Tetragonal LaInGa2S6 from first principles

LaInGa2S6 was built from LaYGa2S6 (P4/mmm; itself made from LaAlO3 by substitution) by replacing Y by In.

How was it computed?
We optimised the atoms and lattice with plane-wave PBEsol in GPAW, keeping the symmetry. For comparison we relaxed it with the machine-learned potential SevenNet-l3i5.

Computing times, on virtual CPUs of a shared server
Method | k-points | One run
PBEsol (GPAW) | 7×7×4 | 2.4 min on 2 CPUs
SevenNet-l3i5 | n/a | under 1 s on 1 CPU
One run is the wall time to compute the 10-atom cell from scratch, at fixed geometry with those k-points, plus any analysis of its bands, orbitals and charges, which differs between methods.

A machine-learned potential finds that this structure, once disturbed, distorts and gains at least 262 meV per atom. The density of states is a broadened average over interpolated bands, and can be 20% or more from the value at the Fermi level itself. The formation energy's elemental references include the S8 molecule.

What does the calculation predict?
Property | PBEsol | SevenNet-l3i5
Formation energy (eV/atom) | −0.672 | −0.657
Volume per atom (Å³) | 21.25 | 21.64
Density of states at E_F (states/eV per atom) | 0.72 | n/a

It has no band gap in PBEsol, and the states at the Fermi level are mainly S p.

What is known of its stability?
At 0 K, SevenNet-l3i5 finds it unstable against strain.

Where are the atoms?
The crystal is tetragonal (P4/mmm). Its primitive cell in extended XYZ format, in Å:
10
Lattice="4.6114 0 0 0 4.6114 0 0 0 9.9931" pbc="T T T"
S 2.306 0 7.995
S 0 2.306 7.995
S 0 0 0
S 2.306 0 1.998
S 0 2.306 1.998
S 0 0 4.997
Ga 0 0 7.322
Ga 0 0 2.671
In 2.306 2.306 4.997
La 2.306 2.306 0